Relaxed structures: YCoSb2

Films of YCoSb2 were cut with (100) or (101) faces. Each has the bulk's composition, and bare surfaces. Indices refer to the conventional cell of the ordered crystal (P4/nmm). The in-plane lattice was held at the bulk's, and all atoms relaxed.

The (100) surface of YCoSb2 (P4/nmm), 8.5 Å film, spin-polarized, relaxed in r2SCAN:
16
Lattice="4.3343 0 0 0 9.4756 0 0 0 19.4098" pbc="T T F"
Sb 0 0.901 6.115
Sb 2.167 4.666 6.46
Y 0 7.307 6.697
Co 2.167 9.313 6.68
Y 2.167 2.111 8.361
Sb 0 4.72 8.428
Co 0 9.416 8.577
Sb 2.167 8.081 8.813
Sb 0 1.394 10.597
Co 2.167 0.059 10.832
Sb 2.167 4.756 10.982
Y 0 7.365 11.049
Co 0 0.163 12.729
Y 2.167 2.169 12.713
Sb 0 4.809 12.95
Sb 2.167 8.574 13.295

The (100) surface of YCoSb2 (P4/nmm), 8.5 Å film, spin-polarized, relaxed in PBEsol:
16
Lattice="4.2732 0 0 0 9.3193 0 0 0 19.4098" pbc="T T F"
Sb 0 1.034 6.258
Sb 2.137 4.719 6.446
Y 0 7.246 6.659
Co 2.137 9.278 6.867
Y 2.137 2.213 8.423
Sb 0 4.709 8.498
Co 0 9.264 8.581
Sb 2.137 7.881 8.836
Sb 0 1.438 10.573
Co 2.137 0.055 10.829
Sb 2.137 4.611 10.912
Y 0 7.106 10.987
Co 0 0.041 12.542
Y 2.137 2.074 12.751
Sb 0 4.6 12.963
Sb 2.137 8.285 13.152

The (101) surface of YCoSb2 (P4/nmm), 7.8 Å film, spin-polarized, relaxed in r2SCAN:
16
Lattice="10.4199 0 0 0 4.3343 0 0 0 19.9323" pbc="T T F"
Sb 8.737 0 6.347
Sb 4.09 0 6.916
Co 9.515 2.167 7.248
Y 1.037 0 8.044
Y 6.746 2.167 7.973
Sb 3.545 2.167 8.781
Co 8.638 0 8.985
Sb 9.818 2.167 9.683
Sb 6.495 0 10.249
Co 7.675 2.167 10.947
Sb 2.348 0 11.152
Y 4.856 2.167 11.888
Y 9.567 0 11.959
Co 6.798 0 12.685
Sb 1.803 2.167 13.016
Sb 7.576 2.167 13.585

The (101) surface of YCoSb2 (P4/nmm), 7.8 Å film, spin-polarized, relaxed in PBEsol:
16
Lattice="10.2523 0 0 0 4.2732 0 0 0 19.9323" pbc="T T F"
Sb 8.566 0 6.427
Sb 4.062 0 6.96
Co 9.259 2.137 7.395
Y 1.034 0 8.046
Y 6.584 2.137 7.965
Sb 3.435 2.137 8.836
Co 8.534 0 9.003
Sb 9.721 2.137 9.759
Sb 6.329 0 10.173
Co 7.517 2.137 10.929
Sb 2.363 0 11.096
Y 4.764 2.137 11.886
Y 9.466 0 11.968
Co 6.791 0 12.537
Sb 1.736 2.137 12.972
Sb 7.485 2.137 13.505
